Orthorhombic Ca3Au6Si2Ge4 from first principles

Ca3Au6Si2Ge4 was derived from CaAu2Ge2 (I4/mmm) by replacing 33.3% of the Ge by Si in an ordered pattern.

How was it computed?
GPAW relaxed the cell in PBEsol, with GPAW's PBE PAW data sets, plane waves to 550 eV, Gaussian smearing of 0.1 eV. A copy was also relaxed with the machine-learned potential PET-OMat-S.

Computing times, on virtual CPUs of a shared Intel Xeon server
Method | k-points | One run
PBEsol (GPAW) | 6×6×6 | 8 min on 8 CPUs
r2SCAN (VASP) | 6×6×6 | not given
PET-OMat-S | n/a | under 1 s on 1 CPU
One run is the wall time to compute the 15-atom cell from scratch, at fixed geometry with those k-points, plus any analysis of its bands, orbitals and charges, which differs between methods.

The density of states is a broadened average over interpolated bands, and can be 20% or more from the value at the Fermi level itself. The k-mesh alone changes the proportions of a cell here by 0.8%, so axial ratios and single lattice constants are uncertain by about that much.

Where are the atoms?
The crystal is orthorhombic (Fmm2). Its primitive cell in POSCAR format:
Ca3Au6Si2Ge4
1.0
-2.2021 -2.2021 -5.1039
2.2021 2.2021 -5.1039
4.3678 -8.7721 0
Ca Si Ge Au
3 2 4 6
Direct
0.0009 0.0009 0
0.3328 0.6671 0.3342
0.6671 0.3328 0.6658
0.2882 0.953 0.6647
0.953 0.2882 0.3353
0.6215 0.6215 0
0.3826 0.3826 0
0.7208 0.0556 0.3347
0.0556 0.7208 0.6653
0.58 0.9167 0.827
0.9167 0.58 0.173
0.2421 0.2421 0.5
0.0897 0.407 0.827
0.407 0.0897 0.173
0.7421 0.7421 0.5

What does the calculation predict?
Property | PBEsol | PET-OMat-S
Formation energy (eV/atom) | −0.506 | −0.470
Volume per atom (Å³) | 19.69 | 20.61
Bulk modulus (GPa) | n/a | 75
Density of states within 0.4 eV of E_F (states/eV per atom) | 0.30 | n/a

It has no band gap in PBEsol.

What is known of its stability?
At 0 K, PET-OMat-S finds no imaginary vibration in a supercell of 60 atoms.